Relaxed structures: Cu2O

Films of Cu2O with (101) faces were cut to different thicknesses. Each has the bulk's composition, and bare surfaces. The in-plane lattice was held at the bulk's, and all atoms relaxed.

The (101) surface of Cu2O (P43212), 3.5 Å film, relaxed in r2SCAN:
12
Lattice="11.7499 0 0 0 3.7094 0 0 0 15.6449" pbc="T T F"
Cu 9.383 0.927 6.414
O 9.337 2.782 6.377
Cu 7.789 2.782 7.311
O 1.108 0.927 7.434
Cu 1.287 2.782 7.531
Cu 2.963 0.927 7.775
Cu 4.337 2.782 7.87
Cu 6.013 0.927 8.113
O 6.192 2.782 8.211
Cu 11.261 0.927 8.334
Cu 9.667 2.782 9.231
O 9.713 0.927 9.268

The (101) surface of Cu2O (P43212), 3.5 Å film, relaxed in PBEsol:
12
Lattice="11.5222 0 0 0 3.6975 0 0 0 15.6449" pbc="T T F"
Cu 9.134 0.924 6.429
O 9.093 2.773 6.363
O 1.087 0.924 7.27
Cu 1.302 2.773 7.434
Cu 7.607 2.773 7.391
Cu 2.913 0.924 7.717
Cu 4.246 2.773 7.928
Cu 5.857 0.924 8.211
Cu 11.073 0.924 8.254
O 6.071 2.773 8.375
Cu 9.547 2.773 9.216
O 9.588 0.924 9.282

The (101) surface of Cu2O (P43212), 3.5 Å film, relaxed in r2SCAN+D3(BJ)-ATM:
12
Lattice="11.5422 0 0 0 3.705 0 0 0 15.6449" pbc="T T F"
O 9.24 2.779 6.314
Cu 9.284 0.926 6.355
Cu 7.71 2.779 7.277
O 1.042 0.926 7.44
Cu 1.221 2.779 7.533
Cu 2.897 0.926 7.78
Cu 4.274 2.779 7.865
Cu 5.95 0.926 8.112
O 6.129 2.779 8.205
Cu 11.004 0.926 8.368
O 9.473 0.926 9.331
Cu 9.429 2.779 9.29

The (101) surface of Cu2O (P43212), 7.0 Å film, relaxed in r2SCAN:
24
Lattice="11.7499 0 0 0 3.7094 0 0 0 19.1468" pbc="T T F"
O 10.762 1.86 6.637
Cu 10.849 0.005 6.873
Cu 5.139 1.852 7.126
O 5.362 3.707 7.131
Cu 9.191 1.859 7.524
Cu 7.449 0.002 8.154
O 7.436 1.857 8.166
O 1.393 1.849 8.367
Cu 1.242 3.704 8.369
Cu 3.271 1.851 8.704
Cu 4.92 3.706 8.917
Cu 9.768 0.003 9.142
Cu 8.072 1.858 10.005
Cu 1.17 1.851 10.23
Cu 2.819 3.705 10.443
Cu 4.848 1.85 10.778
O 4.697 3.704 10.78
O 10.404 0.002 10.98
Cu 10.391 1.857 10.993
Cu 8.649 0.004 11.622
O 0.728 1.852 12.016
Cu 0.951 3.707 12.021
Cu 6.991 1.86 12.274
O 7.078 0.005 12.509

The (101) surface of Cu2O (P43212), 7.0 Å film, relaxed in PBEsol:
24
Lattice="11.5222 0 0 0 3.6975 0 0 0 19.1468" pbc="T T F"
O 10.556 1.846 6.592
Cu 10.634 3.695 6.858
O 5.196 0.001 7.025
Cu 4.966 1.85 7.055
Cu 9.017 1.847 7.533
O 7.257 1.847 8.161
Cu 7.302 3.696 8.171
O 1.282 1.851 8.445
Cu 1.108 0.003 8.498
Cu 3.162 1.851 8.707
Cu 4.811 0.002 8.823
Cu 9.614 3.696 9.149
Cu 7.88 1.847 9.998
Cu 1.161 1.851 10.324
Cu 2.81 0.002 10.44
Cu 4.864 1.851 10.649
O 4.69 0.003 10.701
Cu 10.192 1.847 10.976
O 10.237 3.696 10.985
Cu 8.478 3.695 11.614
Cu 1.006 0.001 12.092
O 0.776 1.85 12.122
Cu 6.86 1.846 12.289
O 6.939 3.695 12.555

The (101) surface of Cu2O (P43212), 7.0 Å film, relaxed in r2SCAN+D3(BJ)-ATM:
24
Lattice="11.5422 0 0 0 3.705 0 0 0 19.1468" pbc="T T F"
O 10.571 1.852 6.587
Cu 10.655 0 6.829
O 5.221 0 7.057
Cu 5.002 1.853 7.062
Cu 9.028 1.852 7.519
Cu 7.315 0 8.156
O 7.283 1.853 8.181
Cu 1.142 0 8.434
O 1.301 1.852 8.427
Cu 3.186 1.853 8.697
Cu 4.826 0 8.852
Cu 9.635 0 9.124
Cu 7.889 1.852 10.023
Cu 1.156 1.853 10.295
Cu 2.797 0 10.45
O 4.682 0 10.72
Cu 4.84 1.852 10.713
O 10.242 0 10.965
Cu 10.21 1.853 10.991
Cu 8.497 0 11.628
Cu 0.98 0 12.085
O 0.761 1.853 12.09
Cu 6.87 1.852 12.318
O 6.953 0 12.559

The (101) surface of Cu2O (P43212), 10.5 Å film, relaxed in r2SCAN:
36
Lattice="11.7499 0 0 0 3.7094 0 0 0 22.6488" pbc="T T F"
O 10.876 1.855 6.268
Cu 11.026 0 6.464
Cu 9.69 1.855 7.641
Cu 1.458 0 7.876
O 1.713 1.855 7.913
O 5.954 0 8.01
Cu 5.82 1.855 8.003
Cu 3.496 1.855 8.479
Cu 8.196 0 8.68
O 8.151 1.855 8.72
Cu 10.894 0 8.904
Cu 4.859 0 9.492
Cu 1.072 1.855 9.68
Cu 7.58 1.855 10.537
Cu 10.238 1.855 10.715
O 10.373 0 10.781
Cu 3.727 1.855 10.968
O 3.833 0 11.084
O 1.047 1.855 11.565
Cu 1.153 0 11.681
Cu 6.392 0 11.934
O 6.257 1.855 11.868
Cu 9.05 0 12.111
Cu 3.808 0 12.969
Cu 0.021 1.855 13.157
Cu 5.736 1.855 13.745
O 8.479 0 13.928
Cu 8.434 1.855 13.968
Cu 1.384 0 14.17
Cu 10.81 0 14.646
O 10.676 1.855 14.639
O 3.167 0 14.736
Cu 3.422 1.855 14.773
Cu 6.94 0 15.008
Cu 5.604 1.855 16.185
O 5.754 0 16.381

The (101) surface of Cu2O (P43212), 10.5 Å film, relaxed in PBEsol:
36
Lattice="11.5222 0 0 0 3.6975 0 0 0 22.6488" pbc="T T F"
O 10.66 1.849 6.281
Cu 10.826 0 6.498
Cu 9.531 1.849 7.699
Cu 1.501 0 7.886
O 1.716 1.849 7.869
O 5.905 0 8.082
Cu 5.781 1.849 8.11
Cu 3.461 1.849 8.506
O 7.997 1.849 8.778
Cu 8.112 0 8.882
Cu 10.76 0 8.935
Cu 4.784 0 9.543
Cu 1.073 1.849 9.649
Cu 7.499 1.849 10.65
Cu 10.088 1.849 10.695
O 10.293 0 10.819
Cu 3.644 1.849 10.984
O 3.713 0 11.109
O 1.072 1.849 11.54
Cu 1.141 0 11.665
O 6.015 1.849 11.83
Cu 6.22 0 11.954
Cu 8.809 0 11.998
Cu 3.713 0 12.999
Cu 0.001 1.849 13.105
Cu 5.548 1.849 13.714
Cu 8.196 1.849 13.767
O 8.31 0 13.871
Cu 1.324 0 14.143
Cu 10.527 0 14.539
O 10.403 1.849 14.567
O 3.069 0 14.78
Cu 3.284 1.849 14.763
Cu 6.777 0 14.949
Cu 5.482 1.849 16.151
O 5.648 0 16.367

The (101) surface of Cu2O (P43212), 10.5 Å film, relaxed in r2SCAN+D3(BJ)-ATM:
36
Lattice="11.5422 0 0 0 3.705 0 0 0 22.6488" pbc="T T F"
O 10.688 1.853 6.245
Cu 10.838 0 6.449
Cu 9.533 1.853 7.641
Cu 1.469 0 7.864
O 1.693 1.853 7.893
O 5.883 0 8.025
Cu 5.764 1.853 8.026
Cu 3.46 1.853 8.487
Cu 8.085 0 8.732
O 8.019 1.853 8.747
Cu 10.731 0 8.898
Cu 4.793 0 9.511
Cu 1.068 1.853 9.668
Cu 7.465 1.853 10.578
Cu 10.081 1.853 10.716
O 10.234 0 10.779
Cu 3.656 1.853 10.971
O 3.752 0 11.094
O 1.042 1.853 11.555
Cu 1.138 0 11.678
Cu 6.255 0 11.933
O 6.102 1.853 11.869
Cu 8.871 0 12.071
Cu 3.726 0 12.981
Cu 0.001 1.853 13.138
Cu 5.605 1.853 13.75
O 8.317 0 13.901
Cu 8.251 1.853 13.917
Cu 1.334 0 14.162
Cu 10.572 0 14.622
O 10.453 1.853 14.624
O 3.101 0 14.756
Cu 3.325 1.853 14.785
Cu 6.803 0 15.007
Cu 5.498 1.853 16.2
O 5.648 0 16.404
